Relaxed structures: KBiS2

In KBiS2, one S atom in 14 was replaced by Cl or Sb. All runs used one cell of 28 atoms, in which the atoms and the lattice relaxed.

Cl substituting for S in KBiS2 (R-3m), 1 in 14, spin-polarized, relaxed in PBE (GPAW):
{"group": "R3", "cell": {"a": 11.2, "c": 22.001}, "sites": [["Bi", "3a", 0, 0, 0.1466], ["Bi", "9b", 0.0501, 0.7973, 0.8052], ["Bi", "9b", 0.141, 0.4345, 0.1433], ["Cl", "3a", 0, 0, 0.8935], ["K", "3a", 0, 0, 0.6437], ["K", "9b", 0.05, 0.8112, 0.3089], ["K", "9b", 0.1358, 0.4248, 0.6431], ["S", "3a", 0, 0, 0.4067], ["S", "9b", 0.0392, 0.7993, 0.0717], ["S", "9b", 0.0481, 0.8124, 0.5455], ["S", "9b", 0.1433, 0.4281, 0.4069], ["S", "9b", 0.1479, 0.4334, 0.8785]]}

Sb substituting for S in KBiS2 (R-3m), 1 in 14, spin-polarized, relaxed in PBE (GPAW):
{"group": "R3", "cell": {"a": 11.06, "c": 22.588}, "sites": [["Bi", "3a", 0, 0, 0.8586], ["Bi", "9b", 0.0476, 0.2395, 0.5253], ["Bi", "9b", 0.1403, 0.7156, 0.8572], ["K", "3a", 0, 0, 0.3591], ["K", "9b", 0.0605, 0.2608, 0.0183], ["K", "9b", 0.1409, 0.7083, 0.3581], ["S", "3a", 0, 0, 0.5945], ["S", "9b", 0.0466, 0.2382, 0.7881], ["S", "9b", 0.0548, 0.2378, 0.2606], ["S", "9b", 0.1366, 0.7098, 0.1218], ["S", "9b", 0.1582, 0.7292, 0.5959], ["Sb", "3a", 0, 0, 0.1119]]}
